Relaxed structures: ZrW2

In ZrW2, every W atom was replaced by V or Co. Each began in the structure of ZrW2, and the atoms and the lattice relaxed within its symmetry.

ZrCo2 (Fd-3m), held on the lattice of ZrW2, spin-polarized, relaxed in PBEsol (VASP):
{"group": "Fd-3m", "origin": 2, "cell": {"a": 7.583}, "sites": [["Co", "16d", 0, 0, 0.5], ["Zr", "8a", 0.125, 0.125, 0.125]]}
